Relaxed structures: MgCuS2

Films of MgCuS2 with (11-20) faces were cut to different thicknesses. Each has the bulk's composition, and bare surfaces. The in-plane lattice was held at the bulk's, and all atoms relaxed.

MgCuS2 (P3m1), relaxed in r2SCAN (VASP):
{"group": "P3m1", "cell": {"a": 3.81, "c": 6.353}, "sites": [["Cu", "1a", 0, 0, 0.0029], ["Mg", "1b", "1/3", "2/3", 0.498], ["S", "1a", 0, 0, 0.6409], ["S", "1b", "1/3", "2/3", 0.1082]]}

MgCuS2 (P3m1), relaxed in PBEsol (GPAW):
{"group": "P3m1", "cell": {"a": 3.789, "c": 6.351}, "sites": [["Cu", "1a", 0, 0, 0.0032], ["Mg", "1b", "1/3", "2/3", 0.4956], ["S", "1a", 0, 0, 0.6447], ["S", "1b", "1/3", "2/3", 0.1065]]}

The (11-20) surface of MgCuS2 (P3m1), 3.8 Å film, relaxed in r2SCAN (VASP):
8
Lattice="6.3517 0 0 0 6.5997 0 0 0 14.8913" pbc="T T F"
S 5.282 0.55 6.631
S 1.864 3.85 6.631
Cu 0.397 2.2 7.446
Mg 3.573 2.2 7.446
Cu 0.397 5.5 7.446
Mg 3.573 5.5 7.446
S 1.864 0.55 8.26
S 5.282 3.85 8.26

The (11-20) surface of MgCuS2 (P3m1), 3.8 Å film, relaxed in PBEsol (GPAW):
8
Lattice="6.3509 0 0 0 6.5626 0 0 0 14.8913" pbc="T T F"
S 5.302 0.547 6.633
S 1.842 3.828 6.633
Cu 0.397 2.188 7.446
Mg 3.572 2.188 7.446
Cu 0.397 5.469 7.446
Mg 3.572 5.469 7.446
S 1.842 0.547 8.258
S 5.302 3.828 8.258

The (11-20) surface of MgCuS2 (P3m1), 5.7 Å film, relaxed in r2SCAN (VASP):
12
Lattice="6.3517 0 0 0 6.5997 0 0 0 16.7825" pbc="T T F"
S 2.308 3.507 6.238
S 5.559 1.084 6.622
Mg 3.178 1.367 6.681
Cu 0.31 2.952 6.954
S 2.196 0.023 8.391
S 5.585 4.306 8.391
Mg 3.056 4.377 8.391
Cu 6.154 6.471 8.391
Cu 0.31 2.952 9.828
Mg 3.178 1.367 10.101
S 5.559 1.084 10.16
S 2.308 3.507 10.544

The (11-20) surface of MgCuS2 (P3m1), 5.7 Å film, relaxed in PBEsol (GPAW):
12
Lattice="6.3509 0 0 0 6.5626 0 0 0 16.7825" pbc="T T F"
S 2.304 3.503 6.213
S 5.56 1.085 6.643
Mg 3.17 1.361 6.689
Cu 0.334 2.938 6.974
S 2.167 0.009 8.391
Mg 3.046 4.329 8.391
S 5.575 4.275 8.391
Cu 6.168 6.425 8.391
Cu 0.334 2.938 9.809
S 5.56 1.085 10.14
Mg 3.17 1.361 10.093
S 2.304 3.503 10.569

The (11-20) surface of MgCuS2 (P3m1), 7.6 Å film, relaxed in r2SCAN (VASP):
16
Lattice="6.3517 0 0 0 6.5997 0 0 0 18.6738" pbc="T T F"
S 2.283 3.512 6.15
S 5.563 1.103 6.642
Mg 3.185 1.411 6.732
Cu 0.309 2.954 6.93
Mg 3.115 4.402 8.227
S 2.255 0.029 8.42
S 5.64 4.285 8.411
Cu 6.234 6.504 8.376
S 5.64 0.985 10.263
Cu 6.234 3.204 10.298
S 2.255 3.329 10.254
Mg 3.115 1.102 10.447
Cu 0.309 6.254 11.743
Mg 3.185 4.71 11.942
S 5.563 4.402 12.032
S 2.283 0.212 12.524

The (11-20) surface of MgCuS2 (P3m1), 7.6 Å film, relaxed in PBEsol (GPAW):
16
Lattice="6.3509 0 0 0 6.5626 0 0 0 18.6738" pbc="T T F"
S 2.282 3.51 6.126
S 5.569 1.105 6.666
Mg 3.182 1.412 6.751
Cu 0.336 2.946 6.952
Mg 3.113 4.368 8.224
S 2.225 0.023 8.428
S 5.635 4.252 8.421
Cu 6.237 6.447 8.378
S 2.225 3.305 10.246
S 5.635 0.97 10.252
Cu 6.237 3.166 10.296
Mg 3.113 1.087 10.45
Cu 0.336 6.227 11.722
Mg 3.182 4.694 11.923
S 5.569 4.386 12.008
S 2.282 0.229 12.548
